Relaxed structures: Ti3NiS6

Biaxial strain was applied to Ti3NiS6 in the (0001) plane. Positive strain is tensile. The atoms and the rest of the lattice relaxed, so that the only stress is the imposed one.

Ti3NiS6 (R-3), relaxed in BEEF-vdW (VASP):
{"group": "R-3", "cell": {"a": 5.9, "c": 17.111}, "sites": [["Ni", "3b", 0, 0, 0.5], ["S", "18f", 0.0018, 0.3375, 0.2488], ["Ti", "3a", 0, 0, 0], ["Ti", "6c", 0, 0, 0.3297]]}

Ti3NiS6 (R-3), relaxed in AM05 (SIESTA):
{"group": "R-3", "cell": {"a": 5.785, "c": 16.792}, "sites": [["Ni", "3b", 0, 0, 0.5], ["S", "18f", 0.0004, 0.3354, 0.7537], ["Ti", "3a", 0, 0, 0], ["Ti", "6c", 0, 0, 0.3301]]}

Ti3NiS6 (R-3), -0.8% biaxial strain in the (0001) plane, relaxed in r2SCAN (VASP):
{"group": "R-3", "cell": {"a": 5.836, "c": 17.0}, "sites": [["Ni", "3b", 0, 0, 0.5], ["S", "18f", 0.0029, 0.6725, 0.5815], ["Ti", "3a", 0, 0, 0], ["Ti", "6c", 0, 0, 0.3291]]}

Ti3NiS6 (R-3), -0.8% biaxial strain in the (0001) plane, relaxed in PBEsol (VASP):
{"group": "R-3", "cell": {"a": 5.715, "c": 16.761}, "sites": [["Ni", "3b", 0, 0, 0.5], ["S", "18f", 0.0005, 0.3322, 0.0876], ["Ti", "3a", 0, 0, 0], ["Ti", "6c", 0, 0, 0.3308]]}

Ti3NiS6 (R-3), -0.8% biaxial strain in the (0001) plane, relaxed in BEEF-vdW (VASP):
{"group": "R-3", "cell": {"a": 5.853, "c": 17.187}, "sites": [["Ni", "3b", 0, 0, 0.5], ["S", "18f", 0.0011, 0.3365, 0.2486], ["Ti", "3a", 0, 0, 0], ["Ti", "6c", 0, 0, 0.3301]]}

Ti3NiS6 (R-3), -0.8% biaxial strain in the (0001) plane, relaxed in AM05 (SIESTA):
{"group": "R-3", "cell": {"a": 5.738, "c": 16.863}, "sites": [["Ni", "3b", 0, 0, 0.5], ["S", "18f", 0.0003, 0.332, 0.0872], ["Ti", "3a", 0, 0, 0], ["Ti", "6c", 0, 0, 0.3306]]}

Ti3NiS6 (R-3), +0.8% biaxial strain in the (0001) plane, relaxed in r2SCAN (VASP):
{"group": "R-3", "cell": {"a": 5.93, "c": 16.857}, "sites": [["Ni", "3b", 0, 0, 0.5], ["S", "18f", 0.0035, 0.6745, 0.5821], ["Ti", "3a", 0, 0, 0], ["Ti", "6c", 0, 0, 0.3282]]}

Ti3NiS6 (R-3), +0.8% biaxial strain in the (0001) plane, relaxed in PBEsol (VASP):
{"group": "R-3", "cell": {"a": 5.807, "c": 16.619}, "sites": [["Ni", "3b", 0, 0, 0.5], ["S", "18f", 0.0006, 0.6645, 0.2463], ["Ti", "3a", 0, 0, 0], ["Ti", "6c", 0, 0, 0.33]]}

Ti3NiS6 (R-3), +0.8% biaxial strain in the (0001) plane, relaxed in BEEF-vdW (VASP):
{"group": "R-3", "cell": {"a": 5.947, "c": 17.037}, "sites": [["Ni", "3b", 0, 0, 0.5], ["S", "18f", 0.0025, 0.664, 0.2491], ["Ti", "3a", 0, 0, 0], ["Ti", "6c", 0, 0, 0.3294]]}

Ti3NiS6 (R-3), +0.8% biaxial strain in the (0001) plane, relaxed in AM05 (SIESTA):
{"group": "R-3", "cell": {"a": 5.83, "c": 16.724}, "sites": [["Ni", "3b", 0, 0, 0.5], ["S", "18f", 0.0005, 0.3362, 0.2466], ["Ti", "3a", 0, 0, 0], ["Ti", "6c", 0, 0, 0.3297]]}

Ti3NiS6 (R-3), +1.6% biaxial strain in the (0001) plane, relaxed in r2SCAN (VASP):
{"group": "R-3", "cell": {"a": 5.977, "c": 16.781}, "sites": [["Ni", "3b", 0, 0, 0.5], ["S", "18f", 0.0038, 0.3283, 0.5823], ["Ti", "3a", 0, 0, 0], ["Ti", "6c", 0, 0, 0.3277]]}

Ti3NiS6 (R-3), +1.6% biaxial strain in the (0001) plane, relaxed in PBEsol (VASP):
{"group": "R-3", "cell": {"a": 5.854, "c": 16.547}, "sites": [["Ni", "3b", 0, 0, 0.5], ["S", "18f", 0.0014, 0.3372, 0.2466], ["Ti", "3a", 0, 0, 0], ["Ti", "6c", 0, 0, 0.3296]]}

Ti3NiS6 (R-3), +1.6% biaxial strain in the (0001) plane, relaxed in BEEF-vdW (VASP):
{"group": "R-3", "cell": {"a": 5.994, "c": 16.96}, "sites": [["Ni", "3b", 0, 0, 0.5], ["S", "18f", 0.003, 0.3302, 0.5827], ["Ti", "3a", 0, 0, 0], ["Ti", "6c", 0, 0, 0.329]]}

Ti3NiS6 (R-3), +1.6% biaxial strain in the (0001) plane, relaxed in AM05 (SIESTA):
{"group": "R-3", "cell": {"a": 5.876, "c": 16.645}, "sites": [["Ni", "3b", 0, 0, 0.5], ["S", "18f", 0.0013, 0.6639, 0.2469], ["Ti", "3a", 0, 0, 0], ["Ti", "6c", 0, 0, 0.3292]]}

Ti3NiS6 (R-3), +1.6% biaxial strain in the (0001) plane, other dimensions held, relaxed in r2SCAN (VASP):
{"group": "R-3", "cell": {"a": 5.977, "c": 16.931}, "sites": [["Ni", "3b", 0, 0, 0.5], ["S", "18f", 0.0038, 0.3278, 0.5828], ["Ti", "3a", 0, 0, 0], ["Ti", "6c", 0, 0, 0.328]]}

Ti3NiS6 (R-3), +1.6% biaxial strain in the (0001) plane, other dimensions held, relaxed in PBEsol (VASP):
{"group": "R-3", "cell": {"a": 5.854, "c": 16.69}, "sites": [["Ni", "3b", 0, 0, 0.5], ["S", "18f", 0.002, 0.3379, 0.2471], ["Ti", "3a", 0, 0, 0], ["Ti", "6c", 0, 0, 0.3296]]}

Ti3NiS6 (R-3), +1.6% biaxial strain in the (0001) plane, other dimensions held, relaxed in BEEF-vdW (VASP):
{"group": "R-3", "cell": {"a": 5.994, "c": 17.115}, "sites": [["Ni", "3b", 0, 0, 0.5], ["S", "18f", 0.0031, 0.3297, 0.5832], ["Ti", "3a", 0, 0, 0], ["Ti", "6c", 0, 0, 0.3289]]}

Ti3NiS6 (R-3), +1.6% biaxial strain in the (0001) plane, other dimensions held, relaxed in AM05 (SIESTA):
{"group": "R-3", "cell": {"a": 5.876, "c": 16.788}, "sites": [["Ni", "3b", 0, 0, 0.5], ["S", "18f", 0.0019, 0.6638, 0.2474], ["Ti", "3a", 0, 0, 0], ["Ti", "6c", 0, 0, 0.3292]]}
